Crystal record: V3Cu3C (Fd-3m)

The starting structure is that of Zr3Zn3C (Fd-3m), with Zr replaced by V, and Zn replaced by Cu.

Method
VASP relaxed the atoms and the lattice in PBE, with PBE PAW potentials (C, V_pv, Cu), a 520 eV cutoff, Gaussian smearing of 0.1 eV and 4×4×4 k-points along the computed cell's own vectors. The spins are collinear and spin–orbit coupling is left out, so no moment has an orbital part. An atom's moment is the part within a sphere round it, so the atoms' moments needn't add up to the cell's.

Computing times, on virtual CPUs of a shared server
Method | k-points | Work | Runs | Total CPU time
PBE (VASP) | 4×4×4 | 1 cell of 28 atoms, relaxed | 5 | 5.3 h
A total includes any relaxation, mostly from another method's geometry, and further runs for band edges, spin states, other properties or references, whose cells and meshes can differ.

The PBE formation energy is against the pure elements, each relaxed by the same method, and has no fitted corrections. In a test on known compounds, such values lay typically 0.05 eV per atom from measured enthalpies, and over 0.18 in one case of ten. It doesn't show whether the crystal is stable against other compounds.

Results
Property | Method and value
Net spin moment of the 28-atom cell | PBE gives 0.00 μB
Formation energy | PBE gives −0.117 eV/atom
Volume | PBE gives 11.88 Å³ per atom

In PBE the state given has no atom with a moment of 0.1 μB or more, and no gap or one of under 0.1 eV. Its spins started with sizes of 2.5 μB on V. The crystal was first relaxed from a start with parallel spins, and two other patterns of signs were then tried at that geometry. Both ended with much the same moments as the first. An order that wasn't tried may lie lower. The relaxation kept the symmetry of the atoms and their starting spins. Any distortions of under 0.02 Å were then averaged out.

Structure
The crystal is cubic (Fd-3m). Its 28-atom cell in POSCAR format:
V3Cu3C
1.0
0 5.4989 5.4989
5.4989 0 5.4989
5.4989 5.4989 0
C V Cu
4 12 12
Direct
0.625 0.625 0.125
0.625 0.125 0.625
0.125 0.625 0.625
0.625 0.625 0.625
0.9274 0.9274 0.5726
0.5726 0.9274 0.5726
0.9274 0.5726 0.5726
0.5726 0.5726 0.9274
0.9274 0.5726 0.9274
0.5726 0.9274 0.9274
0.3226 0.3226 0.6774
0.6774 0.3226 0.6774
0.3226 0.6774 0.6774
0.6774 0.6774 0.3226
0.3226 0.6774 0.3226
0.6774 0.3226 0.3226
0.3345 0.3345 0.9966
0.3345 0.9966 0.3345
0.9966 0.3345 0.3345
0.3345 0.3345 0.3345
0.9155 0.9155 0.2534
0.9155 0.2534 0.9155
0.2534 0.9155 0.9155
0.9155 0.9155 0.9155
0.125 0.125 0.625
0.125 0.625 0.125
0.625 0.125 0.125
0.125 0.125 0.125

Spin moments in μB, in the same order of atoms:
PBE: 0.00 0.00 0.00 0.00 0.00 0.00 0.00 0.00 0.00 0.00 0.00 0.00 0.00 0.00 0.00 0.00 0.00 0.00 0.00 0.00 0.00 0.00 0.00 0.00 0.00 0.00 0.00 0.00